Relaxed structures: SrLaCuTe3

One point defect at a time was put into SrLaCuTe3: Sr vacancy; La-on-Sr antisite; Cu-on-La antisite. The perfect cell has 36 atoms. Its lattice was held, and the atoms relaxed.

SrLaCuTe3 (P-1), relaxed in r2SCAN:
{"group": "P-1", "cell": {"a": 4.438, "b": 9.456, "c": 9.786, "alpha": 78.33, "beta": 90.0, "gamma": 90.0}, "sites": [["Cu", "2i", 0.2503, 0.0769, 0.4212], ["La", "2i", 0.25, 0.6711, 0.828], ["Sr", "2i", 0.25, 0.1756, 0.7621], ["Te", "2i", 0.2498, 0.7922, 0.5045], ["Te", "2i", 0.25, 0.5761, 0.1705], ["Te", "2i", 0.25, 0.0947, 0.1415]]}

SrLaCuTe3 (P-1), relaxed in PBEsol:
{"group": "P-1", "cell": {"a": 4.367, "b": 9.298, "c": 9.603, "alpha": 78.37, "beta": 90.0, "gamma": 90.0}, "sites": [["Cu", "2i", 0.2501, 0.9215, 0.5808], ["La", "2i", 0.2499, 0.3272, 0.1697], ["Sr", "2i", 0.2499, 0.8232, 0.2385], ["Te", "2i", 0.2499, 0.2094, 0.4961], ["Te", "2i", 0.2501, 0.4258, 0.8263], ["Te", "2i", 0.2501, 0.9085, 0.861]]}

A neutral Sr vacancy in SrLaCuTe3 (P-1), 36-atom cell, relaxed in r2SCAN:
35
Lattice="9.4549 -4.4381 0.1644 -2.1454 4.4381 9.5483 -9.4549 -8.8762 -0.1644" pbc="T T T"
Te -1.226 -12.215 1.312
Te -1.239 -7.753 1.325
Te -1.19 -3.335 1.348
La -3.449 -9.983 1.526
Te -5.772 -7.792 1.542
La -3.53 -5.556 1.557
Te 3.667 -7.753 1.711
La 5.97 -5.549 1.694
Te 3.624 -3.328 1.703
Sr 1.153 -5.634 2.226
Sr 1.165 -1.016 2.207
Cu -1.625 -7.798 3.976
Cu -1.627 -3.344 4.034
Cu -1.635 1.057 3.964
Te -2.956 -10.013 4.687
Te -2.951 -5.564 4.699
Te -2.995 -1.137 4.696
Te 0.824 1.12 4.843
Te 0.823 -7.718 4.873
Te 0.856 -3.293 4.867
Cu -0.459 -9.945 5.497
Cu -0.497 -1.059 5.54
Cu -0.475 -5.508 5.634
Sr -3.296 -7.765 7.336
Sr -3.309 1.103 7.31
Sr -3.307 -3.346 7.363
Te -5.804 -5.554 7.777
Te -5.798 -1.106 7.805
La -8.144 -3.311 7.868
Te 3.655 -1.117 7.945
La 1.311 -3.346 8.049
La 1.33 1.102 7.976
Te -0.956 -5.542 8.239
Te -0.962 -1.109 8.226
Te -0.95 3.319 8.208

A neutral Sr vacancy in SrLaCuTe3 (P-1), 36-atom cell, relaxed in PBEsol:
35
Lattice="9.2968 -4.3672 0.1663 -2.1046 4.3672 9.3694 -9.2968 -8.7344 -0.1663" pbc="T T T"
Te -1.16 -11.997 1.275
Te -1.155 -7.648 1.287
Te -1.127 -3.277 1.298
La -3.381 -9.816 1.482
Te -5.68 -7.642 1.534
La -3.427 -5.47 1.502
La 5.896 -5.455 1.649
Te 3.615 -7.642 1.715
Te 3.575 -3.271 1.698
Sr 1.151 -5.53 2.214
Sr 1.155 -1.008 2.199
Cu -1.604 -7.647 3.893
Cu -1.598 -3.287 3.93
Cu -1.616 1.051 3.883
Te -2.932 -9.839 4.602
Te -2.932 -5.464 4.611
Te -2.962 -1.117 4.606
Te 0.839 1.117 4.737
Te 0.838 -7.626 4.767
Te 0.863 -3.256 4.777
Cu -0.46 -9.802 5.456
Cu -0.465 -5.453 5.539
Cu -0.476 -1.043 5.457
Sr -3.258 1.085 7.14
Sr -3.25 -7.642 7.173
Sr -3.254 -3.294 7.195
Te -5.714 -5.465 7.606
Te -5.705 -1.093 7.623
La -8.025 -3.262 7.721
Te 3.586 -1.103 7.774
La 1.289 1.084 7.835
La 1.274 -3.294 7.917
Te -0.974 -5.461 8.118
Te -0.976 -1.092 8.089
Te -0.971 3.263 8.086

A neutral La-on-Sr antisite in SrLaCuTe3 (P-1), 36-atom cell, relaxed in r2SCAN:
36
Lattice="9.4549 -4.4381 0.1644 -2.1454 4.4381 9.5483 -9.4549 -8.8762 -0.1644" pbc="T T T"
Te -1.204 -3.333 1.337
Te -1.179 -12.176 1.351
Te -1.159 -7.794 1.35
Te -5.886 -7.732 1.544
La -3.506 -9.974 1.581
La -3.48 -5.56 1.589
Te 3.586 -7.81 1.727
Te 3.624 -3.323 1.684
La 5.96 -5.552 1.75
La 1.103 -9.99 2.303
Sr 1.149 -5.533 2.253
Sr 1.132 -1.129 2.258
Cu -1.618 -7.812 4.016
Cu -1.609 -3.301 4.012
Cu -1.628 1.162 4.014
Te -3.074 -9.978 4.701
Te -2.985 -5.559 4.702
Te -3.005 -1.08 4.694
Te 0.904 -7.81 4.83
Te 0.895 1.147 4.818
Te 0.911 -3.349 4.861
Cu -0.549 -9.986 5.487
Cu -0.494 -5.543 5.53
Cu -0.502 -1.154 5.518
Sr -3.298 -7.762 7.273
Sr -3.282 -3.324 7.252
Sr -3.299 1.11 7.286
La -8.111 -3.331 7.812
Te -5.771 -5.537 7.854
Te -5.773 -1.12 7.864
La 1.345 -3.331 7.978
Te 3.674 -1.106 8.031
La 1.345 1.118 7.973
Te -0.934 -1.106 8.192
Te -0.949 3.334 8.184
Te -0.949 -5.551 8.261

A neutral La-on-Sr antisite in SrLaCuTe3 (P-1), 36-atom cell, relaxed in PBEsol:
36
Lattice="9.2968 -4.3672 0.1663 -2.1046 4.3672 9.3694 -9.2968 -8.7344 -0.1663" pbc="T T T"
Te -1.136 -11.983 1.299
Te -1.112 -7.666 1.296
Te -1.154 -3.28 1.281
La -3.431 -9.811 1.532
Te -5.781 -7.607 1.542
La -3.404 -5.471 1.536
Te 3.532 -7.687 1.723
La 5.875 -5.467 1.7
Te 3.572 -3.269 1.689
Sr 1.136 -5.444 2.223
Sr 1.116 -1.11 2.227
La 1.088 -9.829 2.27
Cu -1.592 -7.686 3.918
Cu -1.598 -3.255 3.91
Cu -1.6 1.138 3.92
Te -3.03 -9.82 4.615
Te -2.944 -5.473 4.614
Te -2.965 -1.064 4.607
Te 0.912 -7.681 4.738
Te 0.906 1.127 4.729
Te 0.901 -3.293 4.766
Cu -0.519 -9.827 5.406
Cu -0.475 -1.107 5.435
Cu -0.471 -5.469 5.463
Sr -3.245 -7.638 7.13
Sr -3.228 -3.273 7.108
Sr -3.246 1.091 7.139
Te -5.678 -5.449 7.676
La -7.989 -3.277 7.68
Te -5.679 -1.102 7.683
La 1.308 -3.278 7.845
La 1.308 1.1 7.845
Te 3.609 -1.089 7.851
Te -0.961 -5.463 8.136
Te -0.947 -1.089 8.065
Te -0.96 3.281 8.054

A neutral Cu-on-La antisite in SrLaCuTe3 (P-1), 36-atom cell, spin-polarized, relaxed in r2SCAN:
36
Lattice="9.4549 -4.4381 0.1644 -2.1454 4.4381 9.5483 -9.4549 -8.8762 -0.1644" pbc="T T T"
Te -1.303 -12.207 1.347
Te -1.209 -7.785 1.32
Te -1.229 -3.314 1.347
Cu -2.575 -5.556 1.391
La -3.563 -9.894 1.547
Te -5.907 -7.8 1.562
Te 3.533 -7.735 1.748
La 5.866 -5.636 1.747
Te 3.624 -3.316 1.696
Sr 1.126 -1.097 2.25
Sr 1.161 -9.996 2.256
Sr 1.106 -5.55 2.252
Cu -1.663 1.102 4.04
Cu -1.572 -7.862 4.058
Te -2.918 -5.552 4.089
Cu -1.572 -3.238 4.093
Te -3.051 -9.995 4.692
Te -3.065 -1.105 4.728
Te 0.884 -7.769 4.928
Te 0.904 -3.332 4.922
Te 0.831 1.108 4.866
Cu -0.65 -5.545 5.364
Cu -0.539 -9.978 5.508
Cu -0.537 -1.129 5.506
Sr -3.332 -7.799 7.268
Sr -3.347 -3.269 7.324
Sr -3.335 1.096 7.372
Te -5.779 -5.537 7.743
La -8.11 -3.288 7.943
Te 3.627 -1.118 8.001
La 1.307 1.116 7.992
Te -1.033 -5.548 8.076
La 1.337 -3.365 8.127
Te -0.949 -1.11 8.206
Te -0.965 3.338 8.209
Te -5.719 -1.106 8.351

A neutral Cu-on-La antisite in SrLaCuTe3 (P-1), 36-atom cell, spin-polarized, relaxed in PBEsol:
36
Lattice="9.2968 -4.3672 0.1663 -2.1046 4.3672 9.3694 -9.2968 -8.7344 -0.1663" pbc="T T T"
Te -1.244 -12.014 1.277
Te -1.164 -7.654 1.26
Te -1.175 -3.263 1.304
Cu -2.553 -5.464 1.356
La -3.484 -9.74 1.492
Te -5.778 -7.65 1.577
La 5.795 -5.545 1.694
Te 3.571 -3.266 1.707
Te 3.504 -7.636 1.769
Sr 1.122 -9.836 2.231
Sr 1.09 -5.464 2.235
Sr 1.117 -1.076 2.232
Cu -1.536 -7.762 3.933
Cu -1.615 1.082 3.92
Te -2.883 -5.466 4.017
Cu -1.53 -3.169 3.993
Te -2.997 -9.86 4.594
Te -3.006 -1.07 4.632
Te 0.887 -7.638 4.842
Te 0.922 -3.279 4.839
Te 0.857 1.092 4.778
Cu -0.629 -5.449 5.301
Cu -0.506 -9.829 5.446
Cu -0.5 -1.102 5.447
Sr -3.285 -7.648 7.042
Sr -3.307 -3.242 7.108
Sr -3.293 1.079 7.216
Te -5.709 -5.451 7.567
La -8.004 -3.236 7.813
Te 3.556 -1.091 7.816
La 1.25 1.096 7.872
Te -1.051 -5.453 7.961
La 1.295 -3.308 7.998
Te -0.978 -1.106 8.081
Te -0.993 3.294 8.082
Te -5.628 -1.096 8.219
